Relaxed structures: InGaSb2

Films of InGaSb2 with (11-20) faces were cut to different thicknesses. Each has the bulk's composition, and bare surfaces. The in-plane lattice was held at the bulk's, and all atoms relaxed.

InGaSb2 (P3m1), relaxed in PBE+D3(BJ) (SIESTA):
{"group": "P3m1", "cell": {"a": 4.489, "c": 7.425}, "sites": [["Ga", "1a", 0, 0, 0.987], ["In", "1c", "2/3", "1/3", 0.4908], ["Sb", "1a", 0, 0, 0.3482], ["Sb", "1c", "2/3", "1/3", 0.874]]}

The (11-20) surface of InGaSb2 (P3m1), 4.5 Å film, relaxed in PBEsol (GPAW):
8
Lattice="7.3393 0 0 0 7.6948 0 0 0 15.2272" pbc="T T F"
Sb 4.916 6.541 6.103
Sb 1.06 1.173 6.326
Ga 7.262 6.684 7.25
In 3.642 0.992 7.358
In 3.642 4.84 7.869
Ga 7.262 2.836 7.977
Sb 1.06 5.021 8.901
Sb 4.916 2.693 9.124

The (11-20) surface of InGaSb2 (P3m1), 4.5 Å film, relaxed in PBE+D3(BJ) (SIESTA):
8
Lattice="7.4271 0 0 0 7.7749 0 0 0 15.2272" pbc="T T F"
Sb 4.975 6.561 6.039
Sb 1.063 1.234 6.264
Ga 7.355 6.775 7.223
In 3.69 0.98 7.33
In 3.69 4.867 7.897
Ga 7.355 2.888 8.004
Sb 1.063 5.121 8.963
Sb 4.975 2.673 9.188

The (11-20) surface of InGaSb2 (P3m1), 6.7 Å film, relaxed in PBEsol (GPAW):
12
Lattice="7.3393 0 0 0 7.6948 0 0 0 17.4544" pbc="T T F"
Sb 4.827 6.21 6.179
Sb 0.925 1.43 6.338
In 3.607 0.898 6.915
Ga 7.229 6.809 7.036
Ga 0.254 2.433 8.727
Sb 4.897 2.63 8.727
Sb 1.052 5.086 8.727
In 3.922 5.326 8.727
Ga 7.229 6.809 10.418
In 3.607 0.898 10.539
Sb 0.925 1.43 11.116
Sb 4.827 6.21 11.275

The (11-20) surface of InGaSb2 (P3m1), 6.7 Å film, relaxed in PBE+D3(BJ) (SIESTA):
12
Lattice="7.4271 0 0 0 7.7749 0 0 0 17.4544" pbc="T T F"
Sb 4.88 6.237 6.122
Sb 0.916 1.48 6.286
In 3.652 0.912 6.847
Ga 7.32 6.88 6.985
Ga 0.27 2.468 8.727
Sb 4.96 2.635 8.727
Sb 1.069 5.157 8.727
In 3.985 5.37 8.727
Ga 7.32 6.88 10.469
In 3.652 0.912 10.608
Sb 0.916 1.48 11.169
Sb 4.88 6.237 11.332

The (11-20) surface of InGaSb2 (P3m1), 8.9 Å film, relaxed in PBEsol (GPAW):
16
Lattice="7.3393 0 0 0 7.6948 0 0 0 19.6816" pbc="T T F"
Sb 4.818 6.275 6.08
Sb 0.924 1.383 6.419
In 3.582 0.854 7.069
Ga 7.162 6.801 7.111
In 3.857 5.239 8.523
Ga 0.2 2.515 8.714
Sb 1.019 5.098 8.743
Sb 4.86 2.615 8.807
Sb 1.019 1.251 10.939
Sb 4.86 6.462 10.874
Ga 0.2 6.362 10.967
In 3.857 1.391 11.158
Ga 7.162 2.954 12.571
In 3.582 4.701 12.613
Sb 0.924 5.23 13.263
Sb 4.818 2.427 13.601

The (11-20) surface of InGaSb2 (P3m1), 8.9 Å film, relaxed in PBE+D3(BJ) (SIESTA):
16
Lattice="7.4271 0 0 0 7.7749 0 0 0 19.6816" pbc="T T F"
Sb 4.873 6.306 6.011
Sb 0.915 1.431 6.335
In 3.621 0.869 6.992
Ga 7.251 6.878 7.06
In 3.909 5.282 8.505
Ga 0.211 2.545 8.686
Sb 1.032 5.163 8.741
Sb 4.925 2.626 8.795
Sb 1.032 1.275 10.94
Sb 4.925 6.514 10.887
Ga 0.211 6.432 10.996
In 3.909 1.394 11.177
Ga 7.251 2.99 12.621
In 3.621 4.756 12.689
Sb 0.915 5.319 13.346
Sb 4.873 2.419 13.671
